Computed properties of Ca2CuAl3 (R-3m)

Ca2CuAl3 was modelled from Ca2PdAl3 (R-3m) by replacing Pd by Cu.

Method
Structure relaxed by r2SCAN in a DFT program. Relaxed separately: PBEsol.

Computing times, on virtual CPUs of a shared AMD EPYC server
Method | k-points | One run
r2SCAN | 8×8×8 | 38 s on 1 CPU
PBEsol | 8×8×8 | 22 s on 1 CPU
r2SCAN+SOC | 8×8×8 | 66 s on 1 CPU
HSE06 | 7×7×7 | 44 s on 4 CPUs
One run is the wall time to compute the 6-atom cell from scratch, at fixed geometry with those k-points, plus any analysis of its bands, orbitals and charges, which differs between methods.

The plasma energy is the unscreened one, from the bands' slopes on the Fermi surface, which was sampled on a fine grid of its own, and not on the k-mesh. It is not the plasmon's energy, which is shifted by transitions between bands. Among metals that have been measured, Drude fits to optical data mostly come within 10% of such values for simple and noble metals. They are up to about 40% lower for transition metals and their compounds, and lower still for strongly correlated ones. The mean over directions is a root mean square. The resistivity is only the part that phonons cause in a perfect, ordered crystal, by the Boltzmann equation with harmonic phonons and no thermal expansion. In tests, half of 74 compounds measured 1.1 to 2 times r2SCAN's value, or 1.2 to 2.1 times PBEsol's, in part from their defects. A quarter measured more, carbides often several times as much, and a few about a third less than was computed. The mean over directions is the inverse of the mean conductivity, and is near a polycrystal's value.

Structure
The crystal is trigonal, R-3m (No. 166, hexagonal axes), with a = 5.563 Å, c = 13.405 Å. Its sites are Al 9d (0, 1/2, 1/2); Ca 6c (0, 0, 0.3750); Cu 3a (0, 0, 0).

Properties
Property | Method and value
Formation energy (eV/atom) | r2SCAN gives −0.317, PBEsol gives −0.300
Volume per atom (Å³) | r2SCAN gives 19.96, PBEsol gives 19.60
Resistivity from phonons at 300 K (mean over directions), in μΩ cm | r2SCAN gives 16.1, PBEsol gives 15.9
Drude plasma energy (mean over directions), in eV | r2SCAN gives 4.93, PBEsol gives 5.16

It has no band gap in r2SCAN. It has none in HSE06 either.

Stability
At 0 K, r2SCAN finds no imaginary vibration in a supercell of 48 atoms.